Sb3B5N8 (Pmm2)

This crystal was modelled from Al3B5N8 (Pmm2; itself made from BN by substitution) by replacing Al by Sb.

The geometry is from rev-vdW-DF2 (VASP, 520 eV cutoff) under symmetry constraints.

Computing times, on virtual CPUs of a shared server
Method | k-points | One run
rev-vdW-DF2 (VASP) | 6×5×6 | 3.6 min on 4 CPUs
r2SCAN+rVV10 (VASP) | 6×5×6 | 8.6 min on 2 CPUs
One run is the wall time to compute the 16-atom cell from scratch, at fixed geometry with those k-points, plus any analysis of its bands, orbitals and charges, which differs between methods.

An atom moved by 1.5 Å as the cell relaxed, so its bonds may not be those that it was built with. The cell's proportions changed by 53% as it relaxed. A machine-learned potential finds that this structure, once disturbed, distorts and gains at least 351 meV per atom.

data_Sb3B5N8
_symmetry_space_group_name_H-M 'Pmm2'
_symmetry_Int_Tables_number 25
_cell_length_a 5.492
_cell_length_b 5.835
_cell_length_c 6.596
_cell_angle_alpha 90
_cell_angle_beta 90
_cell_angle_gamma 90
loop_
_atom_site_label
_atom_site_fract_x
_atom_site_fract_y
_atom_site_fract_z
B1 0.2241 0.5 0.9339
B2 0.5 0 0.5341
B3 0.5 0.5 0.7508
B4 0 0 0.5365
N1 0.5 0.5 0.9897
N2 0.5 0 0.7603
N3 0.2498 0.5 0.7083
N4 0.2485 0 0.4431
N5 0 0.5 0.0441
N6 0 0 0.7641
Sb1 0.2509 0 0.9869
Sb2 0 0.5 0.4761

B has 3 N at 1.40 to 1.58 Å.

Property | rev-vdW-DF2
Formation energy (eV/atom) | 0.016
Volume per atom (Å³) | 13.21

It has no band gap in rev-vdW-DF2.